Relaxed structures: TaRu3

A uniaxial stress strained TaRu3 along [110]. Positive strain is tensile. The atoms and the rest of the lattice relaxed, so that the only stress is the imposed one.

TaRu3 (Pm-3m), relaxed in LAK (VASP):
{"group": "Pm-3m", "cell": {"a": 3.928}, "sites": [["Ru", "3c", 0, 0.5, 0.5], ["Ta", "1a", 0, 0, 0]]}

TaRu3 (Pm-3m), relaxed in vdW-DF-C09 (SIESTA):
{"group": "Pm-3m", "cell": {"a": 3.863}, "sites": [["Ru", "3c", 0, 0.5, 0.5], ["Ta", "1a", 0, 0, 0]]}

TaRu3 (Pm-3m), +0.5% uniaxial strain along [110], relaxed in r2SCAN (VASP) (doubtful: the k-mesh, or the interpolation on it, may be too coarse):
{"group": "Cmmm", "cell": {"a": 5.485, "b": 5.511, "c": 3.865}, "sites": [["Ru", "2b", 0, 0.5, 0], ["Ru", "4f", 0.25, 0.25, 0.5], ["Ta", "2a", 0, 0, 0]]}

TaRu3 (Pm-3m), +0.5% uniaxial strain along [110], relaxed in PBEsol (VASP) (doubtful: the k-mesh, or the interpolation on it, may be too coarse):
{"group": "Cmmm", "cell": {"a": 5.452, "b": 5.479, "c": 3.843}, "sites": [["Ru", "2b", 0, 0.5, 0], ["Ru", "4f", 0.25, 0.25, 0.5], ["Ta", "2a", 0, 0, 0]]}

TaRu3 (Pm-3m), +0.5% uniaxial strain along [110], relaxed in LDA (GPAW) (doubtful: the k-mesh, or the interpolation on it, may be too coarse):
{"group": "Cmmm", "cell": {"a": 5.408, "b": 5.436, "c": 3.814}, "sites": [["Ru", "2b", 0, 0.5, 0], ["Ru", "4f", 0.25, 0.25, 0.5], ["Ta", "2a", 0, 0, 0]]}

TaRu3 (Pm-3m), +0.5% uniaxial strain along [110], relaxed in LAK (VASP) (doubtful: the k-mesh, or the interpolation on it, may be too coarse):
{"group": "Cmmm", "cell": {"a": 5.556, "b": 5.582, "c": 3.914}, "sites": [["Ru", "2b", 0, 0.5, 0], ["Ru", "4f", 0.25, 0.25, 0.5], ["Ta", "2a", 0, 0, 0]]}

TaRu3 (Pm-3m), +0.5% uniaxial strain along [110], relaxed in vdW-DF-C09 (SIESTA) (doubtful: the k-mesh, or the interpolation on it, may be too coarse):
{"group": "Cmmm", "cell": {"a": 5.463, "b": 5.49, "c": 3.852}, "sites": [["Ru", "2b", 0, 0.5, 0], ["Ru", "4f", 0.25, 0.25, 0.5], ["Ta", "2a", 0, 0, 0]]}

TaRu3 (Pm-3m), +1% uniaxial strain along [110], relaxed in r2SCAN (VASP) (doubtful: the k-mesh, or the interpolation on it, may be too coarse):
{"group": "Cmmm", "cell": {"a": 5.486, "b": 5.538, "c": 3.853}, "sites": [["Ru", "2b", 0, 0.5, 0], ["Ru", "4f", 0.25, 0.25, 0.5], ["Ta", "2a", 0, 0, 0]]}

TaRu3 (Pm-3m), +1% uniaxial strain along [110], relaxed in PBEsol (VASP) (doubtful: the k-mesh, or the interpolation on it, may be too coarse):
{"group": "Cmmm", "cell": {"a": 5.453, "b": 5.506, "c": 3.832}, "sites": [["Ru", "2b", 0, 0.5, 0], ["Ru", "4f", 0.25, 0.25, 0.5], ["Ta", "2a", 0, 0, 0]]}

TaRu3 (Pm-3m), +1% uniaxial strain along [110], relaxed in LDA (GPAW) (doubtful: the k-mesh, or the interpolation on it, may be too coarse):
{"group": "Cmmm", "cell": {"a": 5.408, "b": 5.463, "c": 3.803}, "sites": [["Ru", "2b", 0, 0.5, 0], ["Ru", "4f", 0.25, 0.25, 0.5], ["Ta", "2a", 0, 0, 0]]}

TaRu3 (Pm-3m), +1% uniaxial strain along [110], relaxed in LAK (VASP) (doubtful: the k-mesh, or the interpolation on it, may be too coarse):
{"group": "Cmmm", "cell": {"a": 5.558, "b": 5.61, "c": 3.901}, "sites": [["Ru", "2b", 0, 0.5, 0], ["Ru", "4f", 0.25, 0.25, 0.5], ["Ta", "2a", 0, 0, 0]]}

TaRu3 (Pm-3m), +1% uniaxial strain along [110], relaxed in vdW-DF-C09 (SIESTA) (doubtful: the k-mesh, or the interpolation on it, may be too coarse):
{"group": "Cmmm", "cell": {"a": 5.463, "b": 5.517, "c": 3.84}, "sites": [["Ru", "2b", 0, 0.5, 0], ["Ru", "4f", 0.25, 0.25, 0.5], ["Ta", "2a", 0, 0, 0]]}

TaRu3 (Pm-3m), +1.5% uniaxial strain along [110], relaxed in r2SCAN (VASP) (doubtful: the k-mesh, or the interpolation on it, may be too coarse):
{"group": "Cmmm", "cell": {"a": 5.486, "b": 5.565, "c": 3.841}, "sites": [["Ru", "2b", 0, 0.5, 0], ["Ru", "4f", 0.25, 0.25, 0.5], ["Ta", "2a", 0, 0, 0]]}

TaRu3 (Pm-3m), +1.5% uniaxial strain along [110], relaxed in PBEsol (VASP) (doubtful: the k-mesh, or the interpolation on it, may be too coarse):
{"group": "Cmmm", "cell": {"a": 5.453, "b": 5.533, "c": 3.821}, "sites": [["Ru", "2b", 0, 0.5, 0], ["Ru", "4f", 0.25, 0.25, 0.5], ["Ta", "2a", 0, 0, 0]]}

TaRu3 (Pm-3m), +1.5% uniaxial strain along [110], relaxed in LDA (GPAW) (doubtful: the k-mesh, or the interpolation on it, may be too coarse):
{"group": "Cmmm", "cell": {"a": 5.407, "b": 5.49, "c": 3.792}, "sites": [["Ru", "2b", 0, 0.5, 0], ["Ru", "4f", 0.25, 0.25, 0.5], ["Ta", "2a", 0, 0, 0]]}

TaRu3 (Pm-3m), +1.5% uniaxial strain along [110], relaxed in LAK (VASP) (doubtful: the k-mesh, or the interpolation on it, may be too coarse):
{"group": "Cmmm", "cell": {"a": 5.559, "b": 5.638, "c": 3.888}, "sites": [["Ru", "2b", 0, 0.5, 0], ["Ru", "4f", 0.25, 0.25, 0.5], ["Ta", "2a", 0, 0, 0]]}

TaRu3 (Pm-3m), +1.5% uniaxial strain along [110], relaxed in vdW-DF-C09 (SIESTA) (doubtful: the k-mesh, or the interpolation on it, may be too coarse):
{"group": "Cmmm", "cell": {"a": 5.464, "b": 5.545, "c": 3.828}, "sites": [["Ru", "2b", 0, 0.5, 0], ["Ru", "4f", 0.25, 0.25, 0.5], ["Ta", "2a", 0, 0, 0]]}

TaRu3 (Pm-3m), +1.5% uniaxial strain along [110], other dimensions held, relaxed in r2SCAN (VASP):
{"group": "Cmmm", "cell": {"a": 5.483, "b": 5.565, "c": 3.877}, "sites": [["Ru", "2b", 0, 0.5, 0], ["Ru", "4f", 0.25, 0.25, 0.5], ["Ta", "2a", 0, 0, 0]]}

TaRu3 (Pm-3m), +1.5% uniaxial strain along [110], other dimensions held, relaxed in PBEsol (VASP):
{"group": "Cmmm", "cell": {"a": 5.452, "b": 5.533, "c": 3.855}, "sites": [["Ru", "2b", 0, 0.5, 0], ["Ru", "4f", 0.25, 0.25, 0.5], ["Ta", "2a", 0, 0, 0]]}

TaRu3 (Pm-3m), +1.5% uniaxial strain along [110], other dimensions held, relaxed in LDA (GPAW):
{"group": "Cmmm", "cell": {"a": 5.409, "b": 5.49, "c": 3.824}, "sites": [["Ru", "2b", 0, 0.5, 0], ["Ru", "4f", 0.25, 0.25, 0.5], ["Ta", "2a", 0, 0, 0]]}

TaRu3 (Pm-3m), +1.5% uniaxial strain along [110], other dimensions held, relaxed in LAK (VASP):
{"group": "Cmmm", "cell": {"a": 5.554, "b": 5.638, "c": 3.928}, "sites": [["Ru", "2b", 0, 0.5, 0], ["Ru", "4f", 0.25, 0.25, 0.5], ["Ta", "2a", 0, 0, 0]]}

TaRu3 (Pm-3m), +1.5% uniaxial strain along [110], other dimensions held, relaxed in vdW-DF-C09 (SIESTA):
{"group": "Cmmm", "cell": {"a": 5.463, "b": 5.545, "c": 3.863}, "sites": [["Ru", "2b", 0, 0.5, 0], ["Ru", "4f", 0.25, 0.25, 0.5], ["Ta", "2a", 0, 0, 0]]}
